Relaxed structures from a DFT study of Pd on Al's site in AlAs (F-43m)

They can include metastable forms and reference structures, such as a clean host or a free molecule. Learned potentials proposed many of the starting structures, and made any amorphous part.

A periodic cell (Al26As27Pd, charge -1), relaxed in r2SCAN:
54
Lattice="-8.5181 0 8.5181 0 8.5181 8.5181 -8.5181 8.5181 0" pbc="T T T"
Al -2.86 5.679 2.822
Al -11.264 8.521 2.776
Al -8.472 5.636 2.864
As -9.911 9.949 4.247
As -4.261 4.242 4.257
As -7.078 7.094 4.269
Al -0.046 5.635 5.651
Al -11.366 5.709 5.682
Al -5.661 5.678 5.694
Al -8.505 8.517 5.671
Al -11.39 11.304 5.671
As -7.103 4.275 7.102
As -9.943 7.128 7.106
As -4.218 7.103 7.089
As -12.831 9.936 7.127
As -7.077 9.94 7.09
As -9.958 12.715 7.076
Al -11.305 2.846 8.458
Al -8.517 5.696 8.519
Pd -17.024 8.519 8.525
Al -11.393 8.516 8.532
Al -5.644 8.515 8.504
Al -8.519 11.332 8.517
Al -11.318 14.182 8.5
Al -5.719 14.181 8.533
Al -5.728 2.849 8.577
As -9.933 4.275 9.935
As -12.821 7.104 9.945
As -7.092 7.128 9.931
As -9.959 9.94 9.945
As -4.208 9.936 9.909
As -12.774 12.807 9.939
As -9.816 15.521 9.904
As -15.633 9.958 9.99
As -7.081 12.716 9.957
Al -5.666 5.712 11.356
Al -8.531 8.516 11.364
Al -14.227 8.574 11.36
Al -5.65 11.304 11.363
Al -16.99 11.395 11.356
Al -11.371 11.375 11.372
As -9.961 7.093 12.766
As -12.773 9.944 12.78
As -7.127 9.948 12.788
As -15.592 12.813 12.776
As -9.955 12.811 12.781
As -12.775 15.669 12.779
Al -11.322 8.575 14.2
Al -14.176 11.376 14.188
Al -8.567 11.387 14.206
Al -5.773 8.52 14.259
As -9.914 9.95 15.579
As -12.776 12.807 15.619
As -15.738 15.518 15.647

A periodic cell (Al26As27Pd, charge -1, atomic moments summing to 1.3 μB), relaxed in r2SCAN:
54
Lattice="-8.5181 0 8.5181 0 8.5181 8.5181 -8.5181 8.5181 0" pbc="T T T"
Al -2.825 0.01 2.83
Al -2.82 5.641 2.82
Al -8.53 5.715 2.828
Al -5.637 8.507 2.883
As -4.257 4.252 4.261
As -7.084 7.085 4.28
As -9.93 9.941 4.272
Al -2.875 8.516 5.64
Al -5.693 0.01 5.688
Al -5.694 5.641 5.702
Al -8.51 8.509 5.685
Al -11.35 11.36 5.689
As -7.11 4.202 7.107
As -9.93 7.087 7.107
As -4.272 7.09 7.087
As -12.769 9.938 7.105
As -7.101 9.948 7.104
As -9.936 12.799 7.096
Pd -8.519 0.169 8.519
Al -8.517 5.639 8.518
Al -14.214 5.715 8.507
Al -2.818 5.718 8.528
Al -11.353 8.51 8.524
Al -5.681 8.51 8.513
Al -8.516 11.381 8.52
Al -14.199 11.319 8.561
As -9.927 4.203 9.927
As -12.76 7.087 9.95
As -7.107 7.089 9.929
As -9.933 9.949 9.933
As -4.266 9.939 9.932
As -12.768 12.794 9.935
As -7.097 12.8 9.942
As -9.909 15.661 9.92
As -15.529 9.892 10.029
Al -5.683 11.36 11.349
Al -8.524 8.511 11.353
Al -16.991 11.319 11.359
Al -11.359 11.365 11.359
Al -14.197 14.193 11.358
As -9.95 7.088 12.759
As -7.105 9.943 12.765
As -12.777 9.956 12.777
As -15.618 12.794 12.788
As -9.938 12.794 12.765
As -12.778 15.622 12.776
Al -8.506 5.719 14.213
Al -8.569 11.321 14.192
Al -14.194 11.366 14.197
Al -11.359 14.192 14.195
As -10.024 9.905 15.525
As -12.787 12.794 15.619
As -15.638 15.663 15.643
Al -11.357 11.32 16.987

A periodic cell (Al26As27Pd, charge +1), relaxed in r2SCAN:
54
Lattice="-8.5181 0 8.5181 0 8.5181 8.5181 -8.5181 8.5181 0" pbc="T T T"
Al -2.856 0.096 2.844
Al -2.823 5.592 2.815
Al -8.491 5.727 2.844
Al -5.579 8.443 2.949
Al -8.5 11.312 2.864
As -4.269 4.23 4.258
As -7.081 7.076 4.315
As -9.928 9.936 4.299
Al -2.938 8.455 5.584
Al -5.686 0.097 5.666
Al -2.836 2.854 5.691
Al -5.71 5.593 5.705
Al -11.359 5.694 5.685
Al -8.513 8.502 5.709
Al -5.697 11.37 5.693
As -7.132 4.169 7.119
As -9.93 7.079 7.116
As -4.321 7.082 7.071
As -12.75 9.936 7.114
As -7.114 9.957 7.104
As -9.943 12.807 7.098
Pd -8.518 0.214 8.524
Al -8.527 5.627 8.518
Al -2.846 5.733 8.471
Al -11.339 8.502 8.53
Al -5.716 8.504 8.503
Al -14.19 11.309 8.538
Al -2.861 11.311 8.488
Al -8.528 11.381 8.516
Al -14.204 5.728 8.557
As -9.921 4.168 9.918
As -7.126 7.082 9.917
As -4.305 9.94 9.915
As -9.943 9.957 9.927
As -12.774 12.804 9.942
As -7.114 12.809 9.931
As -9.905 15.702 9.904
As -12.731 7.077 9.963
As -15.498 9.792 10.075
Al -5.697 5.698 11.347
Al -8.542 8.505 11.324
Al -11.354 11.371 11.343
Al -5.703 11.375 11.338
As -9.972 7.08 12.72
As -7.129 9.943 12.733
As -12.78 9.99 12.781
As -15.615 12.805 12.792
As -9.956 12.806 12.759
As -12.787 15.626 12.776
Al -8.567 5.73 14.192
Al -8.561 11.316 14.172
As -10.058 9.809 15.491
As -12.798 12.803 15.609
As -15.662 15.701 15.652

A periodic cell (Al26As27Pd, charge +1, atomic moments summing to 1.2 μB), relaxed in r2SCAN:
54
Lattice="-8.5181 0 8.5181 0 8.5181 8.5181 -8.5181 8.5181 0" pbc="T T T"
Al -2.839 2.854 0.025
Al -5.668 5.649 0.046
Al -2.833 0.049 2.823
Al -5.676 2.829 2.848
Al -0.034 2.862 2.838
Al -2.858 5.684 2.844
Al -5.681 8.52 2.849
Al -8.481 5.648 2.862
As -4.269 4.257 4.258
As -7.102 7.103 4.261
As -9.935 9.938 4.262
Al -5.705 0.047 5.689
Al -2.861 2.827 5.667
Al -8.503 2.856 5.682
Al -0.058 5.65 5.652
Al -11.353 5.691 5.692
Al -5.681 5.683 5.67
Al -8.517 8.517 5.681
Al -2.849 8.521 5.673
Al -5.684 11.354 5.678
As -7.11 4.285 7.098
As -9.944 7.116 7.1
As -4.27 7.105 7.089
As -12.786 9.936 7.108
As -7.103 9.942 7.094
As -9.953 12.745 7.089
Al -5.691 2.86 8.489
Al -8.527 5.7 8.517
Al -2.868 5.653 8.464
Al -11.366 8.516 8.526
Al -5.689 8.517 8.508
Al -8.527 11.341 8.517
Pd -8.518 17.004 8.524
As -9.945 4.285 9.936
As -12.787 7.104 9.943
As -7.109 7.117 9.933
As -15.623 9.945 9.945
As -9.952 9.941 9.939
As -4.27 9.938 9.924
As -7.102 12.745 9.943
As -9.937 15.549 9.931
As -12.792 12.778 9.95
Al -5.699 5.696 11.344
Al -8.536 8.517 11.352
Al -11.364 11.354 11.36
As -9.954 7.104 12.77
As -12.782 9.949 12.779
As -7.119 9.939 12.77
As -15.61 12.778 12.768
As -9.957 12.777 12.787
As -12.784 15.615 12.777
As -9.938 9.937 15.618
As -12.774 12.775 15.606
As -15.636 15.547 15.619

A periodic cell (Al26As27Pd, charge -3), relaxed in r2SCAN:
54
Lattice="-8.5181 0 8.5181 0 8.5181 8.5181 -8.5181 8.5181 0" pbc="T T T"
As -7.102 7.1 4.242
As -9.945 9.942 4.248
As -4.26 4.272 4.259
Al -5.692 5.691 5.692
Al -8.518 8.517 5.661
Al -11.349 11.361 5.687
As -7.097 4.236 7.098
As -9.939 7.095 7.097
As -4.241 7.098 7.104
As -12.79 9.942 7.089
As -7.097 9.944 7.097
As -9.937 12.806 7.098
Pd -8.525 0.058 8.521
Al -8.517 5.653 8.517
Al -11.376 8.518 8.516
Al -5.66 8.518 8.518
Al -8.518 11.383 8.518
Al -14.226 11.317 8.582
Al -11.321 14.232 8.589
As -9.937 4.238 9.939
As -12.793 7.1 9.933
As -7.098 7.096 9.938
As -15.614 9.931 9.942
As -9.939 9.943 9.938
As -4.245 9.94 9.946
As -12.781 12.776 9.927
As -7.098 12.806 9.936
As -9.923 15.636 9.93
Al -11.345 5.69 11.344
Al -14.229 8.579 11.324
Al -16.973 11.317 11.329
Al -5.686 11.36 11.347
Al -8.586 14.232 11.323
Al -11.329 16.972 11.334
Al -8.517 8.518 11.376
Al -11.374 11.362 11.378
Al -14.19 14.173 11.366
As -9.933 7.099 12.794
As -12.775 9.915 12.778
As -7.089 9.941 12.788
As -15.627 12.777 12.774
As -9.923 12.773 12.782
As -12.778 15.613 12.777
Al -11.322 8.579 14.232
Al -8.58 11.314 14.228
Al -14.175 11.363 14.179
Al -16.965 14.234 14.233
Al -11.363 14.169 14.189
Al -14.224 16.971 14.223
As -9.938 9.931 15.615
As -12.772 12.775 15.631
As -15.632 15.641 15.633
Al -11.324 11.316 16.974
Al -14.232 14.234 16.965

A periodic cell (Al26As27Pd, charge -2, atomic moments summing to 0.7 μB), relaxed in r2SCAN:
54
Lattice="-8.5181 0 8.5181 0 8.5181 8.5181 -8.5181 8.5181 0" pbc="T T T"
As -7.088 7.095 4.247
As -9.922 9.942 4.238
As -4.257 4.252 4.255
Al -5.676 5.681 5.686
Al -8.507 8.516 5.661
Al -11.364 11.327 5.673
As -7.097 4.255 7.098
As -9.936 7.111 7.098
As -4.231 7.096 7.091
As -12.806 9.938 7.104
As -7.084 9.939 7.091
As -9.945 12.756 7.084
Pd -8.504 0.036 8.516
Al -8.514 5.674 8.516
Al -11.381 8.515 8.521
Al -5.649 8.515 8.509
Al -8.515 11.354 8.515
Al -11.325 14.198 8.539
Al -14.225 11.347 8.577
As -9.93 4.254 9.934
As -12.799 7.095 9.937
As -7.092 7.111 9.934
As -9.945 9.938 9.939
As -4.224 9.937 9.925
As -12.773 12.79 9.934
As -7.086 12.758 9.943
As -9.881 15.574 9.902
As -15.599 9.949 9.966
Al -11.355 5.68 11.343
Al -14.216 8.569 11.339
Al -16.973 11.353 11.334
Al -8.53 14.193 11.342
Al -11.294 16.999 11.307
Al -8.522 8.515 11.369
Al -5.668 11.328 11.354
Al -11.368 11.366 11.372
Al -14.185 14.199 11.36
As -9.94 7.091 12.781
As -12.77 9.928 12.777
As -7.106 9.941 12.791
As -15.608 12.79 12.772
As -9.933 12.789 12.778
As -12.771 15.639 12.774
Al -11.325 8.569 14.211
Al -8.573 11.347 14.22
Al -14.174 11.366 14.181
Al -17.016 14.19 14.204
Al -11.358 14.196 14.19
Al -14.252 16.997 14.241
As -9.941 9.942 15.594
As -12.768 12.787 15.617
As -15.662 15.567 15.642
Al -11.317 11.344 16.972
Al -14.22 14.196 17.007

A periodic cell (Al26As27Pd, atomic moments summing to 0.6 μB), relaxed in r2SCAN:
54
Lattice="-8.5181 0 8.5181 0 8.5181 8.5181 -8.5181 8.5181 0" pbc="T T T"
Al -5.693 5.694 0.03
Al -2.795 0.05 2.817
Al -2.833 5.637 2.82
Al -8.474 5.68 2.863
Al -5.64 8.508 2.895
As -4.255 4.237 4.261
As -7.071 7.086 4.298
As -9.913 9.942 4.279
Al -5.724 0.052 5.7
Al -5.677 5.635 5.704
Al -11.36 5.701 5.683
Al -0.041 5.688 5.663
Al -8.501 8.509 5.696
Al -11.362 11.342 5.686
As -7.117 4.222 7.107
As -9.933 7.103 7.11
As -4.261 7.095 7.083
As -12.784 9.936 7.119
As -7.088 9.949 7.102
As -9.939 12.765 7.093
Pd -8.522 0.108 8.519
Al -8.518 5.662 8.518
Al -2.819 5.698 8.49
Al -11.361 8.509 8.53
Al -5.672 8.511 8.508
Al -14.215 11.337 8.55
Al -8.515 11.357 8.521
As -9.923 4.222 9.924
As -7.105 7.105 9.924
As -9.947 9.949 9.936
As -4.247 9.939 9.916
As -12.774 12.803 9.938
As -7.091 12.765 9.949
As -9.857 15.605 9.916
As -12.769 7.091 9.956
As -15.557 9.879 10.03
Al -8.531 8.512 11.343
Al -5.68 5.701 11.351
Al -17.005 11.348 11.366
Al -5.668 11.342 11.354
Al -11.362 11.372 11.356
As -9.962 7.092 12.744
As -7.124 9.948 12.76
As -12.779 9.967 12.776
As -15.604 12.806 12.783
As -9.954 12.809 12.767
As -12.779 15.646 12.776
Al -11.391 8.522 14.147
Al -14.193 11.372 14.198
Al -8.565 11.353 14.183
As -9.996 9.897 15.523
As -12.786 12.807 15.612
As -15.684 15.609 15.653
Al -11.342 11.341 16.988

A periodic cell (Al26As27Pd, atomic moments summing to 1.8 μB), relaxed in r2SCAN:
54
Lattice="-8.5181 0 8.5181 0 8.5181 8.5181 -8.5181 8.5181 0" pbc="T T T"
Al -2.83 2.834 0.017
Al -5.666 5.672 0.009
Al -2.847 0.016 2.848
Al -5.678 2.85 2.841
Al -0.015 2.838 2.834
Al -8.512 5.672 2.852
As -4.26 4.273 4.259
As -7.101 7.108 4.259
As -9.942 9.944 4.265
Al -5.67 0.016 5.67
Al -8.504 2.834 5.688
Al -2.841 2.85 5.676
Al -11.349 5.671 5.687
Al -5.679 5.69 5.676
Al -0.008 5.673 5.667
Al -8.518 8.521 5.68
Al -5.675 11.352 5.678
As -7.097 4.272 7.096
As -9.937 7.105 7.099
As -4.262 7.107 7.099
As -12.771 9.944 7.093
As -7.101 9.944 7.101
As -9.939 12.782 7.096
Al -5.684 2.838 8.5
Al -8.518 5.683 8.519
Al -2.851 5.673 8.507
Al -11.356 8.522 8.518
Al -5.68 8.522 8.519
Al -8.518 11.364 8.518
Pd -8.513 16.998 8.522
As -9.939 4.273 9.94
As -12.775 7.108 9.936
As -7.099 7.105 9.938
As -15.615 9.948 9.938
As -9.935 9.944 9.936
As -4.265 9.944 9.943
As -12.785 12.769 9.941
As -7.098 12.783 9.939
As -9.969 15.587 9.969
Al -11.359 5.69 11.359
Al -5.686 5.674 11.351
Al -14.198 8.525 11.355
Al -8.518 8.521 11.357
Al -11.358 11.352 11.361
As -9.936 7.108 12.776
As -12.775 9.941 12.779
As -7.094 9.944 12.772
As -15.612 12.769 12.77
As -9.939 12.767 12.788
As -12.776 15.602 12.778
Al -11.352 8.525 14.203
As -9.932 9.941 15.623
As -12.766 12.767 15.616
As -15.584 15.587 15.585

A periodic cell (Al63As64Pd, charge -1, atomic moments summing to 1.3 μB), relaxed in r2SCAN:
128
Lattice="-11.3574 0 11.3574 0 11.3574 11.3574 -11.3574 11.3574 0" pbc="T T T"
Al -2.821 5.642 2.821
Al -5.669 8.505 2.835
Al -11.362 8.557 2.819
Al -14.169 11.354 2.814
Al -8.469 11.358 2.89
As -4.256 4.251 4.257
As -7.096 7.093 4.261
As -9.923 9.931 4.273
As -12.772 12.775 4.261
Al -5.678 0.005 5.679
Al -5.678 5.669 5.679
Al -14.196 8.521 5.675
Al -8.521 8.505 5.69
Al -2.834 8.506 5.67
Al -11.351 11.352 5.676
Al -5.679 11.357 5.678
Al -14.188 14.191 5.678
As -7.1 4.251 7.101
As -9.937 7.079 7.108
As -4.26 7.093 7.097
As -12.773 9.935 7.102
As -7.096 9.931 7.099
As -15.613 12.777 7.102
As -9.937 12.778 7.101
As -12.774 15.622 7.099
Al -8.535 5.642 8.537
Al -17.04 8.521 8.519
Al -11.357 8.506 8.52
Al -5.685 8.506 8.524
Al -14.194 11.352 8.521
Al -8.516 11.354 8.517
Al -17.038 14.191 8.527
Al -11.353 14.202 8.52
Al -14.19 17.041 8.524
As -9.949 4.21 9.947
As -12.773 7.086 9.942
As -7.107 7.08 9.938
As -15.614 9.935 9.942
As -9.938 9.933 9.938
As -4.268 9.934 9.925
As -18.455 12.775 9.943
As -12.775 12.78 9.939
As -7.1 12.778 9.938
As -15.616 15.621 9.94
As -9.938 15.629 9.939
As -12.778 18.471 9.935
Pd -11.36 0.167 11.355
Al -11.357 5.644 11.357
Al -14.195 8.506 11.357
Al -8.519 8.507 11.358
Al -19.9 8.559 11.353
Al -2.811 8.562 11.363
Al -17.041 11.352 11.363
Al -11.357 11.354 11.357
Al -5.673 11.353 11.352
Al -19.886 14.155 11.399
Al -14.195 14.202 11.361
Al -8.518 14.202 11.354
Al -17.03 17.041 11.368
Al -11.356 17.058 11.358
As -12.735 21.336 12.746
As -12.766 4.21 12.766
As -15.607 7.08 12.777
As -9.942 7.086 12.772
As -18.444 9.931 12.791
As -12.777 9.933 12.776
As -7.101 9.936 12.773
As -15.614 12.778 12.777
As -9.939 12.78 12.775
As -4.257 12.775 12.771
As -18.449 15.62 12.779
As -12.775 15.629 12.776
As -7.097 15.621 12.775
As -15.606 18.477 12.769
As -9.934 18.47 12.781
As -21.21 12.733 12.866
Al -11.356 8.506 14.194
Al -5.674 8.521 14.196
Al -14.198 11.354 14.198
Al -8.52 11.353 14.194
Al -22.673 14.156 14.189
Al -17.033 14.2 14.203
Al -11.36 14.202 14.196
Al -5.675 14.19 14.188
Al -19.873 17.031 14.199
Al -8.523 17.04 14.192
Al -14.194 17.055 14.195
As -12.776 7.08 15.607
As -15.616 9.931 15.617
As -9.942 9.936 15.613
As -18.425 12.787 15.647
As -12.777 12.778 15.614
As -7.101 12.778 15.612
As -21.292 15.62 15.624
As -15.611 15.631 15.611
As -9.94 15.622 15.617
As -18.457 18.462 15.615
As -12.77 18.474 15.608
As -15.612 21.305 15.611
Al -8.519 8.521 17.04
Al -11.362 11.353 17.04
Al -19.869 14.2 17.04
Al -14.202 14.2 17.033
Al -8.526 14.191 17.037
Al -22.703 17.041 17.042
Al -17.036 17.042 17.036
Al -11.37 17.041 17.03
As -12.79 9.933 18.445
As -15.648 12.787 18.423
As -12.78 15.623 18.445
As -9.943 12.776 18.454
As -18.46 15.631 18.461
As -21.302 18.476 18.465
As -15.616 18.462 18.456
As -18.461 21.305 18.46
Al -14.244 11.364 19.826
Al -11.351 8.561 19.9
Al -8.545 11.354 19.901
Al -17.038 14.2 19.87
Al -11.403 14.16 19.88
Al -14.2 17.031 19.872
Al -19.877 17.055 19.878
As -12.865 12.745 21.203
As -15.625 15.622 21.293
As -18.465 18.476 21.303
As -21.33 21.337 21.333
Al -14.188 14.158 22.669
Al -17.042 17.041 22.703

A periodic cell (Al63As64Pd, charge +1), relaxed in r2SCAN:
128
Lattice="-11.3574 0 11.3574 0 11.3574 11.3574 -11.3574 11.3574 0" pbc="T T T"
Al -8.53 8.568 0.048
Al -2.829 0.066 2.831
Al -2.822 5.623 2.821
Al -8.517 5.677 2.84
Al -5.651 8.476 2.847
Al -11.31 8.563 2.836
Al -11.336 14.147 2.848
Al -8.406 11.311 2.957
As -4.256 4.238 4.255
As -7.093 7.079 4.265
As -9.908 9.925 4.308
As -12.761 12.77 4.29
Al -2.847 8.476 5.648
Al -5.68 0.039 5.677
Al -5.679 5.653 5.678
Al -0.004 5.679 5.685
Al -14.19 8.53 5.682
Al -8.509 8.475 5.71
Al -11.342 11.344 5.709
Al -5.678 11.325 5.679
Al -14.193 14.2 5.691
Al -8.508 14.197 5.699
As -7.103 4.238 7.101
As -9.94 7.065 7.12
As -4.265 7.08 7.092
As -12.771 9.927 7.113
As -7.104 9.921 7.107
As -15.604 12.774 7.112
As -9.931 12.782 7.111
As -12.773 15.618 7.106
Al -2.947 11.32 8.405
Al -8.531 0.067 8.523
Al -8.537 5.623 8.535
Al -2.842 5.677 8.516
Al -17.034 8.53 8.526
Al -11.354 8.498 8.529
Al -5.705 8.477 8.511
Al -0.05 8.567 8.523
Al -14.186 11.35 8.531
Al -8.522 11.346 8.523
Al -17.027 14.199 8.522
Al -11.354 14.2 8.527
Al -5.696 14.197 8.508
As -12.773 7.075 9.942
As -7.121 7.066 9.939
As -15.604 9.927 9.945
As -9.941 9.928 9.941
As -4.301 9.931 9.907
As -12.773 12.78 9.942
As -7.11 12.782 9.931
As -15.611 15.617 9.942
As -9.937 15.634 9.936
As -12.779 18.464 9.933
As -9.96 4.188 9.956
As -18.43 12.769 9.953
Al -2.825 8.572 11.306
Al -5.706 11.346 11.342
Al -2.84 14.144 11.331
Pd -11.355 0.207 11.36
Al -11.358 5.644 11.357
Al -5.674 5.679 11.352
Al -14.186 8.498 11.361
Al -8.53 8.499 11.354
Al -17.01 11.345 11.372
Al -11.358 11.352 11.357
Al -19.877 14.142 11.377
Al -14.189 14.2 11.36
Al -8.527 14.201 11.353
Al -11.357 17.046 11.357
Al -5.684 17.037 11.36
As -12.716 21.369 12.731
As -12.756 4.188 12.757
As -15.595 7.066 12.776
As -9.943 7.075 12.771
As -18.413 9.927 12.807
As -12.775 9.928 12.773
As -7.113 9.929 12.768
As -15.606 12.782 12.783
As -9.944 12.781 12.771
As -4.285 12.771 12.759
As -18.455 15.603 12.79
As -12.78 15.634 12.777
As -7.105 15.619 12.77
As -15.598 18.494 12.766
As -9.936 18.465 12.781
As -21.183 12.642 12.902
Al -11.361 8.499 14.184
Al -5.683 8.531 14.187
Al -14.193 11.346 14.191
Al -8.531 11.351 14.182
Al -17.018 14.197 14.206
Al -11.362 14.201 14.186
Al -5.689 14.2 14.19
Al -19.873 17.034 14.199
Al -14.189 17.063 14.188
As -12.775 7.065 15.593
As -15.61 9.921 15.609
As -9.946 9.928 15.6
As -12.785 12.783 15.603
As -7.113 12.775 15.6
As -21.281 15.607 15.622
As -15.611 15.647 15.609
As -9.945 15.62 15.607
As -18.458 18.469 15.614
As -12.77 18.491 15.6
As -15.605 21.304 15.603
As -18.404 12.797 15.669
Al -8.527 8.531 17.031
Al -11.373 11.346 17.005
Al -14.207 14.199 17.017
Al -8.524 14.201 17.022
Al -11.357 17.038 17.029
Al -17.037 17.053 17.035
As -12.808 9.928 18.408
As -15.668 12.797 18.403
As -9.957 12.773 18.424
As -12.792 15.61 18.447
As -18.461 15.647 18.463
As -21.304 18.492 18.472
As -15.617 18.468 18.456
As -18.47 21.304 18.467
Al -11.385 14.15 19.864
Al -14.2 17.033 19.871
Al -19.884 17.063 19.884
As -12.886 12.651 21.174
As -15.62 15.606 21.282
As -18.475 18.493 21.304
As -21.352 21.37 21.345

A periodic cell (Al63As64Pd, charge -2, atomic moments summing to 0.7 μB), relaxed in r2SCAN:
128
Lattice="-11.3574 0 11.3574 0 11.3574 11.3574 -11.3574 11.3574 0" pbc="T T T"
As -9.934 9.937 4.244
As -12.765 12.783 4.236
As -4.256 4.257 4.255
As -7.1 7.097 4.258
Al -5.68 5.675 5.678
Al -8.526 8.529 5.671
Al -11.354 11.357 5.653
Al -14.187 14.179 5.663
As -7.103 4.257 7.101
As -9.936 7.097 7.095
As -4.26 7.097 7.098
As -12.776 9.944 7.093
As -7.09 9.938 7.093
As -15.623 12.778 7.096
As -9.937 12.776 7.092
As -12.779 15.613 7.088
Al -8.53 5.67 8.531
Al -11.36 8.517 8.512
Al -5.666 8.53 8.528
Al -14.203 11.354 8.515
Al -8.509 11.36 8.511
Al -17.06 14.177 8.532
Al -11.353 14.198 8.511
Al -14.198 17.026 8.519
As -9.941 4.249 9.94
As -12.776 7.103 9.94
As -7.093 7.098 9.936
As -15.626 9.945 9.941
As -9.935 9.94 9.936
As -4.234 9.938 9.934
As -12.779 12.779 9.936
As -7.088 12.775 9.938
As -15.63 15.612 9.937
As -9.936 15.617 9.936
As -12.786 18.444 9.928
As -18.49 12.779 9.95
Al -8.551 19.885 11.333
Pd -11.351 0.046 11.356
Al -11.357 5.663 11.358
Al -14.205 8.517 11.355
Al -8.51 8.518 11.359
Al -17.069 11.356 11.361
Al -11.358 11.357 11.357
Al -5.646 11.356 11.353
Al -19.91 14.186 11.416
Al -14.206 14.197 11.361
Al -8.51 14.197 11.353
Al -17.034 17.04 11.371
Al -11.358 17.046 11.357
Al -14.163 19.887 11.379
As -12.718 21.261 12.735
As -12.774 4.25 12.776
As -15.624 7.098 12.778
As -9.938 7.103 12.775
As -18.483 9.939 12.779
As -12.781 9.94 12.778
As -7.089 9.945 12.774
As -21.28 12.8 12.812
As -15.627 12.775 12.776
As -9.937 12.779 12.778
As -4.227 12.78 12.764
As -18.448 15.633 12.776
As -12.78 15.618 12.777
As -7.086 15.612 12.777
As -9.931 18.444 12.785
As -15.616 18.458 12.772
Al -14.125 22.682 14.133
Al -14.186 5.67 14.183
Al -17.051 8.53 14.185
Al -11.356 8.517 14.202
Al -19.901 11.408 14.179
Al -14.207 11.36 14.203
Al -8.513 11.354 14.199
Al -22.659 14.195 14.178
Al -17.049 14.201 14.203
Al -11.363 14.198 14.203
Al -5.658 14.178 14.183
Al -19.87 17.038 14.201
Al -14.2 17.044 14.201
Al -8.519 17.026 14.194
Al -17.023 19.877 14.196
Al -11.376 19.88 14.176
As -12.78 7.098 15.619
As -15.627 9.937 15.621
As -9.94 9.944 15.621
As -18.447 12.776 15.626
As -12.779 12.775 15.623
As -7.093 12.777 15.618
As -21.293 15.638 15.63
As -15.617 15.618 15.616
As -9.938 15.613 15.626
As -18.452 18.468 15.617
As -12.774 18.454 15.621
As -15.598 21.311 15.6
Al -14.191 8.528 17.043
Al -17.036 11.381 17.037
Al -19.869 14.202 17.026
Al -14.201 14.201 17.047
Al -22.703 17.04 17.038
Al -17.035 17.04 17.037
Al -11.371 17.04 17.034
Al -19.876 19.876 17.045
Al -14.196 19.876 17.026
Al -17.036 22.701 17.035
Al -11.361 11.355 17.062
Al -8.53 14.179 17.052
As -15.623 12.774 18.447
As -12.777 15.636 18.444
As -21.298 18.453 18.449
As -12.782 9.935 18.47
As -9.951 12.781 18.479
As -18.454 15.618 18.457
As -15.618 18.468 18.455
As -18.473 21.31 18.471
Al -14.17 11.408 19.894
Al -17.022 14.2 19.871
Al -11.414 14.191 19.898
Al -19.871 17.044 19.871
Al -14.201 17.036 19.871
Al -22.696 19.877 19.892
Al -17.049 19.876 19.876
Al -19.947 22.679 19.939
As -12.793 12.796 21.267
As -15.623 15.632 21.297
As -18.455 18.456 21.299
As -21.352 21.254 21.333
Al -14.162 14.186 22.657
Al -17.038 17.039 22.699
